Crystal record: Sn2SbCl (R-3m)

This crystal was built from Sn2AsCl (R-3m; itself made from SnTe by substitution) by replacing As by Sb.

How was it computed?
PBEsol: plane-wave DFT (VASP), gave the structure
PET-MAD-S 1.6: machine-learned potential, relaxed for itself

Computing times, on virtual CPUs of a shared server
Method | k-points | One run
PBEsol (VASP) | 8×8×8 | 2.1 min on 1 CPU
mBJ (VASP) | 8×8×8 | 3.7 min on 1 CPU
PET-MAD-S 1.6 | n/a | under 1 s on 1 CPU
One run is the wall time to compute the 4-atom cell from scratch, at fixed geometry with those k-points, plus any analysis of its bands, orbitals and charges, which differs between methods.

Where are the atoms?
The crystal is trigonal (R-3m). Its primitive cell in extended XYZ format, in Å:
4
Lattice="2.209 3.8261 0 -2.209 3.8261 0 0 -2.5507 6.7841" pbc="T T T"
Cl 0 0 0
Sb 0 2.551 3.392
Sn 0 0 5.029
Sn 0 5.101 1.755

Sn has 3 Cl at 3.10 and 3 Sb at 3.03 Å.

What does the calculation predict?
Property | PBEsol | PET-MAD-S 1.6
Formation energy (eV/atom) | −0.323 | −0.287
Volume per atom (Å³) | 28.67 | 30.14
Bulk modulus (GPa) | n/a | 32
Highest TO phonon at Γ (cm⁻¹) | n/a | 132

It has no band gap in PBEsol.

What is known of its stability?
At 0 K, local-orbital PBE in the program CP2K finds no imaginary vibration at the zone centre, though PET-MAD-S 1.6 finds a vibration that is very soft or unstable.